Relaxed structures: MgZnO2

Biaxial strain was applied to MgZnO2 in the (100) plane. Positive strain is tensile. The atoms and the rest of the lattice relaxed, so that the only stress is the imposed one.

MgZnO2 (I-42d), relaxed in PBEsol (VASP):
{"group": "I-42d", "cell": {"a": 4.542, "c": 9.192}, "sites": [["Mg", "4b", 0, 0, 0.5], ["O", "8d", 0.2476, 0.75, 0.625], ["Zn", "4a", 0, 0, 0]]}

MgZnO2 (I-42d), relaxed in PBE+D3 (SIESTA):
{"group": "I-42d", "cell": {"a": 4.582, "c": 9.291}, "sites": [["Mg", "4b", 0, 0, 0.5], ["O", "8d", 0.2475, 0.75, 0.625], ["Zn", "4a", 0, 0, 0]]}

MgZnO2 (I-42d), -1% biaxial strain in the (100) plane, relaxed in PBEsol (VASP):
{"group": "I2_12_12_1", "cell": {"a": 4.497, "b": 4.611, "c": 9.1}, "sites": [["Mg", "4c", 0, 0.25, 0.1253], ["O", "4a", 0.2478, 0.5, 0.25], ["O", "4b", 0.25, 0.0028, 0], ["Zn", "4c", 0, 0.25, 0.6247]]}

MgZnO2 (I-42d), -1% biaxial strain in the (100) plane, relaxed in PBE+D3 (SIESTA):
{"group": "I2_12_12_1", "cell": {"a": 4.536, "b": 4.653, "c": 9.201}, "sites": [["Mg", "4c", 0, 0.25, 0.1252], ["O", "4a", 0.2477, 0.5, 0.25], ["O", "4b", 0.25, 0.0027, 0], ["Zn", "4c", 0, 0.25, 0.6249]]}

MgZnO2 (I-42d), -0.5% biaxial strain in the (100) plane, relaxed in PBEsol (VASP):
{"group": "I2_12_12_1", "cell": {"a": 4.519, "b": 4.577, "c": 9.146}, "sites": [["Mg", "4c", 0, 0.25, 0.1252], ["O", "4a", 0.2477, 0.5, 0.25], ["O", "4b", 0.25, 0.0026, 0], ["Zn", "4c", 0, 0.25, 0.6249]]}

MgZnO2 (I-42d), -0.5% biaxial strain in the (100) plane, relaxed in PBE+D3 (SIESTA):
{"group": "I2_12_12_1", "cell": {"a": 4.559, "b": 4.62, "c": 9.248}, "sites": [["Mg", "4c", 0, 0.25, 0.1251], ["O", "4a", 0.2476, 0.5, 0.25], ["O", "4b", 0.25, 0.0026, 0], ["Zn", "4c", 0, 0.25, 0.6249]]}

MgZnO2 (I-42d), +0.5% biaxial strain in the (100) plane, relaxed in PBEsol (VASP):
{"group": "I2_12_12_1", "cell": {"a": 4.506, "b": 4.565, "c": 9.238}, "sites": [["Mg", "4c", 0, 0.25, 0.1252], ["O", "4a", 0.2478, 0, 0.25], ["O", "4b", 0.25, 0.4975, 0], ["Zn", "4c", 0, 0.25, 0.6249]]}

MgZnO2 (I-42d), +0.5% biaxial strain in the (100) plane, relaxed in PBE+D3 (SIESTA):
{"group": "I2_12_12_1", "cell": {"a": 4.544, "b": 4.605, "c": 9.34}, "sites": [["Mg", "4c", 0, 0.25, 0.1252], ["O", "4a", 0.2478, 0, 0.25], ["O", "4b", 0.25, 0.4973, 0], ["Zn", "4c", 0, 0.25, 0.6248]]}

MgZnO2 (I-42d), +1% biaxial strain in the (100) plane, relaxed in PBEsol (VASP):
{"group": "I2_12_12_1", "cell": {"a": 4.471, "b": 4.588, "c": 9.284}, "sites": [["Mg", "4c", 0, 0.25, 0.1253], ["O", "4a", 0.2479, 0, 0.25], ["O", "4b", 0.25, 0.4974, 0], ["Zn", "4c", 0, 0.25, 0.6247]]}

MgZnO2 (I-42d), +1% biaxial strain in the (100) plane, relaxed in PBE+D3 (SIESTA):
{"group": "I2_12_12_1", "cell": {"a": 4.509, "b": 4.628, "c": 9.387}, "sites": [["Mg", "4c", 0, 0.25, 0.1253], ["O", "4a", 0.2479, 0, 0.25], ["O", "4b", 0.25, 0.4973, 0], ["Zn", "4c", 0, 0.25, 0.6247]]}

MgZnO2 (I-42d), +1% biaxial strain in the (100) plane, other dimensions held, relaxed in PBEsol (VASP):
{"group": "I2_12_12_1", "cell": {"a": 4.542, "b": 4.588, "c": 9.284}, "sites": [["Mg", "4c", 0, 0.25, 0.1251], ["O", "4a", 0.248, 0, 0.25], ["O", "4b", 0.25, 0.4978, 0], ["Zn", "4c", 0, 0.25, 0.6249]]}

MgZnO2 (I-42d), +1% biaxial strain in the (100) plane, other dimensions held, relaxed in PBE+D3 (SIESTA):
{"group": "I2_12_12_1", "cell": {"a": 4.582, "b": 4.628, "c": 9.387}, "sites": [["Mg", "4c", 0, 0.25, 0.1251], ["O", "4a", 0.2478, 0, 0.25], ["O", "4b", 0.25, 0.4976, 0], ["Zn", "4c", 0, 0.25, 0.6249]]}
